Computed properties of LuBi2FeO6 (R3)

This crystal was derived from LaBi2FeO6 (R3; itself made from BiFeO3 by substitution) by replacing La by Lu.

Method
Structure relaxed by PBE in the program VASP. Also run on that structure: the hybrid PBE0 (VASP). Relaxed separately: the machine-learned potential PET-OMat-S.

Computing times, on virtual CPUs of a shared server
Method | k-points | One run
PBE (VASP) | 5×5×5 | 4.5 min on 4 CPUs
rSCAN (VASP) | 5×5×5 | 13 min on 2 CPUs
PBE0 (VASP) | 3×3×3 | 12 min on 12 CPUs
PET-OMat-S | n/a | 1.1 s on 1 CPU
One run is the wall time to compute the 10-atom cell from scratch, at fixed geometry with those k-points, plus any analysis of its bands, orbitals and charges, which differs between methods.

The PBE0 k-mesh misses a band edge, which was reached by a step of 0.11 eV along the PBE bands. Spin-orbit coupling is left out of the properties listed below, though the crystal holds Bi. PBE (VASP): With the Lu_3 pseudopotential, Lu's bonds to O and F come out up to about 1% shorter than in all-electron runs with the same functional, and volumes up to 4% smaller. In PBE, the valence edge lies off the points of symmetry and was only roughly located, which at times puts the hole mass 10% or more off. The spins were started parallel, and another order may lie lower.

Structure
The crystal is trigonal (R3). Its primitive cell in extended XYZ format, in Å:
10
Lattice="2.8962 1.6721 4.8818 -2.8962 1.6721 4.8818 0 -3.3442 4.8818" pbc="T T T"
O -2.429 0.055 6.563
O 1.262 2.076 6.563
O 1.167 -2.131 6.563
O -1.022 1.224 9.056
O 1.571 0.273 9.056
O -0.549 -1.497 9.056
Fe 0 0 10.594
Lu 0 0 3.23
Bi 0 0 7.436
Bi 0 0 0.04

Properties
Property | Method and value
Band gap (eV) | PBE gives 1.03, PBE0 gives 4.00
Formation energy (eV/atom) | PBE gives −1.795
Spin moment per atom (μB) | PBE gives 0.50, PBE0 gives 0.50
Volume per atom (Å³) | PBE gives 14.18, PET-OMat-S gives 14.08
Bulk modulus (GPa) | PET-OMat-S gives 96
Harmonic-mean hole mass (m_e) | PBE gives 2.97

In PBE the valence edge is mainly O p and Fe d; the conduction edge is mainly Fe d. In Quantum ESPRESSO, PBE gives a band gap of 1.27 eV.

Stability
At 0 K, PET-OMat-S finds no imaginary vibration in a supercell of 80 atoms.